Computed properties of WNbSiN (Pmm2)

This crystal was modelled from WMoSiN (Pmm2; itself made from Mo2CN by substitution) by replacing Mo by Nb.

Structure relaxed by r2SCAN in our DFT code. Relaxed separately: PBEsol (our DFT code).

Computing times, on virtual CPUs of a shared AMD EPYC server
Method | k-points | One run
r2SCAN (our DFT code) | 13×12×6 | 51 s on 1 CPU
PBEsol (our DFT code) | 13×12×6 | 33 s on 1 CPU
TM (VASP) | 13×12×6 | not given
r2SCAN+D3(BJ)-ATM (our DFT code) | 13×12×6 | 26 s on 1 CPU
HSE06 (our DFT code) | 11×10×5 | 45 s on 2 CPUs
PBEsol+DMFT (w2dynamics) | 18×16×8 | not given
One run is the wall time to compute the 4-atom cell from scratch, at fixed geometry with those k-points, plus any analysis of its bands, orbitals and charges, which differs between methods. DMFT's k-points and times are for primitive cells, which can have fewer atoms, and one run covers its bands and all the iterations of its loop.

The plasma energy is the unscreened one, from the bands' slopes on the Fermi surface, which was sampled on a fine grid of its own, and not on the k-mesh. It is not the plasmon's energy, which is shifted by transitions between bands. Among metals that have been measured, Drude fits to optical data mostly come within 10% of such values for simple and noble metals. They are up to about 40% lower for transition metals and their compounds, and lower still for strongly correlated ones. The mean over directions is a root mean square. Spin-orbit coupling can matter with W: in tests on metals with 5d elements, it lowered the plasma energy by 5% typically and 17% at most. The resistivity is only the part that phonons cause in a perfect, ordered crystal, by the Boltzmann equation with harmonic phonons and no thermal expansion. In tests, half of 74 compounds measured 1.1 to 2 times r2SCAN's value, or 1.2 to 2.1 times PBEsol's, in part from their defects. A quarter measured more, carbides often several times as much, and a few about a third less than was computed. Spin-orbit coupling is left out, and can matter with W: in tests with Ta, W, Re, Ir and Pt, leaving it out put the resistivity 4 to 36% low. The mean over directions is the inverse of the mean conductivity, and is near a polycrystal's value.

Property | Method and value
Formation energy (eV/atom) | r2SCAN gives −0.271, PBEsol gives −0.362
Volume per atom (Å³) | r2SCAN gives 13.22, PBEsol gives 13.03
Resistivity from phonons at 300 K (mean over directions), in μΩ cm | r2SCAN gives 28.8, PBEsol gives 27.4
Drude plasma energy (mean over directions), in eV | r2SCAN gives 4.62, PBEsol gives 4.51

It has no band gap in r2SCAN, and the states at the Fermi level are mainly Nb d and W d. It has none in HSE06 either. Dynamical mean-field theory (PBEsol+DMFT in w2dynamics; U = 3.1 eV and J = 0.48 eV on Nb d; a static U of 6 eV on N p) describes the paramagnet at 600 K. Such results depend on U and J, and some true Mott insulators stay metals. The paramagnet is a Fermi liquid. It has a mass enhancement of 1.1 and no large unscreened d moment.

At 0 K, r2SCAN finds no imaginary vibration in a supercell of 160 atoms.

data_WNbSiN
_symmetry_space_group_name_H-M 'Pmm2'
_symmetry_Int_Tables_number 25
_cell_length_a 2.786
_cell_length_b 2.853
_cell_length_c 6.655
_cell_angle_alpha 90
_cell_angle_beta 90
_cell_angle_gamma 90
loop_
_atom_site_label
_atom_site_fract_x
_atom_site_fract_y
_atom_site_fract_z
N1 0 0.5 0.505
Si1 0 0 0.9628
Nb1 0.5 0.5 0.2386
W1 0.5 0 0.6269